Relaxed structures: Cd4Zn4Se7Te

In Cd4Zn4Se7Te, one Zn atom in 8 (site 4 of 4) was replaced by Al, In or Au. All runs used one cell of 32 atoms, in which the atoms and the lattice relaxed.

Cd4Zn4Se7Te (Pm), relaxed in r2SCAN:
{"group": "Pm", "cell": {"a": 7.277, "b": 4.205, "c": 14.032, "beta": 100.0}, "sites": [["Cd", "1a", 0.5021, 0, 0.5091], ["Cd", "1a", 0.9987, 0, 0.9947], ["Cd", "1b", 0.0002, 0.5, 0.4969], ["Cd", "1b", 0.4996, 0.5, 0.9975], ["Se", "1a", 0.1868, 0, 0.5743], ["Se", "1a", 0.6924, 0, 0.0692], ["Se", "1a", 0.9347, 0, 0.8041], ["Se", "1b", 0.1873, 0.5, 0.0674], ["Se", "1b", 0.4349, 0.5, 0.8047], ["Se", "1b", 0.6968, 0.5, 0.5763], ["Se", "1b", 0.9338, 0.5, 0.3038], ["Te", "1a", 0.436, 0, 0.3069], ["Zn", "1a", 0.2496, 0, 0.7519], ["Zn", "1a", 0.761, 0, 0.2461], ["Zn", "1b", 0.2345, 0.5, 0.2443], ["Zn", "1b", 0.7518, 0.5, 0.7528]]}

Al substituting for Zn (site 4 of 4) in Cd4Zn4Se7Te (Pm), 1 in 8, relaxed in r2SCAN:
32
Lattice="7.3102 4.2338 -0.0052 7.3102 -4.2338 -0.0052 -4.8636 0 -13.8405" pbc="T T T"
Cd 2.452 -4.22 -13.807
Cd 6.079 -2.117 -13.844
Cd 2.452 -0.014 -13.807
Cd 6.093 2.117 -13.838
Se 6.103 2.117 -11.16
Se 6.061 -2.117 -11.131
Se 2.468 -0.038 -11.123
Se 9.778 0.038 -11.129
Al 3.663 -2.117 -10.434
Zn -0.014 -0.042 -10.389
Zn 7.296 0.042 -10.394
Zn 3.708 2.117 -10.405
Se 3.636 -2.117 -8.02
Se 3.62 2.117 -7.972
Se 0.05 0.006 -7.944
Se 7.36 -0.006 -7.949
Cd -2.407 -0.026 -7.036
Cd 4.904 0.026 -7.041
Cd 8.521 -2.117 -6.859
Cd 8.492 2.117 -6.87
Se 8.538 -2.117 -4.199
Te 4.871 -0.001 -4.244
Te 12.181 0.001 -4.25
Se 8.538 2.117 -4.204
Zn 6.197 -2.117 -3.398
Zn 2.333 -0.001 -3.423
Zn 9.644 0.001 -3.428
Zn 6.196 2.117 -3.378
Se 2.423 -0.004 -0.967
Se 9.733 0.004 -0.972
Se 6.101 -2.117 -0.944
Se 6.105 2.117 -0.91

Al substituting for Zn (site 4 of 4) in Cd4Zn4Se7Te (Pm), 1 in 8, relaxed in PBEsol:
32
Lattice="7.2629 4.203 -0.0044 7.2629 -4.203 -0.0044 -4.8336 0 -13.7187" pbc="T T T"
Cd 2.436 -4.19 -13.684
Cd 6.04 -2.102 -13.722
Cd 2.436 -0.013 -13.684
Cd 6.052 2.102 -13.714
Se 6.064 2.102 -11.061
Se 6.041 -2.102 -11.039
Se 2.441 -0.022 -11.027
Se 9.704 0.022 -11.031
Al 3.64 -2.102 -10.344
Zn -0.013 -0.037 -10.303
Zn 7.25 0.037 -10.307
Zn 3.682 2.102 -10.317
Se 3.608 -2.102 -7.926
Se 0.047 0.007 -7.87
Se 7.31 -0.007 -7.874
Se 3.594 2.102 -7.894
Cd -2.392 -0.025 -6.972
Cd 4.871 0.025 -6.976
Cd 8.464 -2.102 -6.798
Cd 8.434 2.102 -6.81
Se 8.483 -2.102 -4.164
Te 4.838 0 -4.205
Te 12.101 0 -4.209
Se 8.482 2.102 -4.17
Zn 6.156 -2.102 -3.372
Zn 2.319 -0.002 -3.398
Zn 9.582 0.002 -3.402
Zn 6.156 2.102 -3.352
Se 2.408 -0.004 -0.956
Se 9.671 0.004 -0.96
Se 6.059 -2.102 -0.932
Se 6.066 2.102 -0.9

In substituting for Zn (site 4 of 4) in Cd4Zn4Se7Te (Pm), 1 in 8, spin-polarized, relaxed in r2SCAN:
32
Lattice="7.3686 4.2536 -0.0043 7.3686 -4.2536 -0.0043 -4.9041 0 -13.828" pbc="T T T"
Cd 2.453 0.02 -13.819
Cd 6.148 2.127 -13.788
Cd 2.453 4.234 -13.819
Se 6.361 -2.127 -11.199
Se 9.73 -0.172 -11.18
Se 2.361 0.172 -11.176
Se 6.146 2.127 -11.106
In 3.696 -2.127 -10.562
Zn 0.006 -0.011 -10.368
Zn 7.374 0.011 -10.372
Zn 3.697 2.127 -10.381
Se 3.644 -2.127 -7.87
Se 0.032 0 -7.913
Se 7.401 0 -7.917
Se 3.658 2.127 -7.94
Cd -2.439 -0.012 -7.013
Cd 4.93 0.012 -7.018
Cd 8.592 -2.127 -6.873
Cd 8.563 2.127 -6.85
Se 8.602 -2.127 -4.187
Te 4.909 -0.005 -4.221
Te 12.277 0.005 -4.225
Se 8.608 2.127 -4.182
Zn 6.245 -2.127 -3.374
Zn 2.364 0.002 -3.397
Zn 9.732 -0.002 -3.401
Zn 6.245 2.127 -3.425
Se 6.162 2.127 -0.991
Se 6.151 -2.127 -0.915
Se 2.442 -0.004 -0.938
Se 9.811 0.004 -0.942
Cd 3.713 2.127 -0.037

In substituting for Zn (site 4 of 4) in Cd4Zn4Se7Te (Pm), 1 in 8, spin-polarized, relaxed in PBEsol:
32
Lattice="7.3065 4.2201 -0.0044 7.3065 -4.2201 -0.0044 -4.8628 0 -13.7495" pbc="T T T"
Cd 2.434 0.013 -13.746
Cd 6.094 2.11 -13.722
Cd 2.434 4.207 -13.746
Se 6.284 -2.11 -11.14
Se 9.66 -0.146 -11.121
Se 2.354 0.146 -11.117
Se 6.094 2.11 -11.059
In 3.669 -2.11 -10.436
Zn -0.001 -0.02 -10.317
Zn 7.305 0.02 -10.322
Zn 3.676 2.11 -10.331
Se 0.034 0.001 -7.874
Se 7.341 -0.001 -7.878
Se 3.625 2.11 -7.9
Se 3.619 -2.11 -7.778
Cd -2.409 -0.028 -6.961
Cd 4.897 0.028 -6.965
Cd 8.518 -2.11 -6.834
Cd 8.475 2.11 -6.804
Se 8.533 -2.11 -4.175
Te 4.869 -0.001 -4.194
Te 12.176 0.001 -4.198
Se 8.536 2.11 -4.161
Zn 6.195 -2.11 -3.367
Zn 2.341 0.002 -3.389
Zn 9.648 -0.002 -3.393
Zn 6.195 2.11 -3.396
Se 6.107 2.11 -0.972
Se 6.096 -2.11 -0.919
Se 2.421 -0.005 -0.941
Se 9.728 0.005 -0.945
Cd 3.67 2.11 -0.042

Au substituting for Zn (site 4 of 4) in Cd4Zn4Se7Te (Pm), 1 in 8, spin-polarized, relaxed in r2SCAN:
32
Lattice="7.2897 4.2314 -0.0432 7.2897 -4.2314 -0.0432 -4.778 0 -13.7614" pbc="T T T"
Cd 9.815 -0.005 -13.764
Cd -1.092 2.116 -13.779
Cd 6.165 2.116 -13.773
Cd 2.526 0.005 -13.721
Se 6.24 -2.116 -11.179
Se 9.756 -0.093 -11.141
Se 2.466 0.093 -11.098
Se 6.158 2.116 -11.111
Au 3.702 -2.116 -10.559
Zn 0.077 0.018 -10.368
Zn 7.366 -0.018 -10.411
Zn 3.721 2.116 -10.39
Se 7.343 -0.008 -7.951
Se 3.597 -2.116 -7.941
Se 0.054 0.008 -7.908
Se 3.659 2.116 -7.944
Cd 4.884 -4.21 -7.057
Cd 4.884 -0.022 -7.057
Cd 8.533 -2.116 -6.908
Cd 8.495 2.116 -6.893
Te 4.872 -0.007 -4.252
Te 12.161 0.007 -4.296
Se 8.528 -2.116 -4.229
Se 8.53 2.116 -4.227
Zn 6.195 -2.116 -3.387
Zn 2.353 0.002 -3.397
Zn 9.643 -0.002 -3.44
Zn 6.195 2.116 -3.431
Se 2.428 0 -0.953
Se 9.718 0 -0.996
Se 6.124 2.116 -0.996
Se 6.105 -2.116 -0.94

Au substituting for Zn (site 4 of 4) in Cd4Zn4Se7Te (Pm), 1 in 8, spin-polarized, relaxed in PBEsol:
32
Lattice="7.2369 4.1921 -0.0311 7.2369 -4.1921 -0.0311 -4.7657 0 -13.6779" pbc="T T T"
Cd 9.709 -0.007 -13.664
Cd -1.119 2.096 -13.675
Cd 6.09 2.096 -13.672
Cd 2.473 0.007 -13.633
Se 6.157 -2.096 -11.085
Se 9.661 -0.069 -11.065
Se 2.424 0.069 -11.034
Se 6.08 2.096 -11.033
Au 3.665 -2.096 -10.457
Zn 0.053 0.013 -10.305
Zn 7.29 -0.013 -10.336
Zn 3.654 2.096 -10.331
Se 3.595 -2.096 -7.868
Se 0.052 -0.003 -7.855
Se 7.289 0.003 -7.886
Se 3.623 2.096 -7.892
Cd -2.387 0.014 -6.957
Cd 4.85 -0.014 -6.988
Cd 8.461 -2.096 -6.858
Cd 8.459 2.096 -6.832
Se 8.464 -2.096 -4.199
Te 4.834 -0.003 -4.21
Te 12.07 0.003 -4.241
Se 8.47 2.096 -4.187
Zn 6.149 -2.096 -3.363
Zn 2.332 0.004 -3.372
Zn 9.569 -0.004 -3.403
Zn 6.152 2.096 -3.399
Se 9.639 -0.002 -0.971
Se 6.064 2.096 -0.977
Se 6.05 -2.096 -0.93
Se 2.402 0.002 -0.94
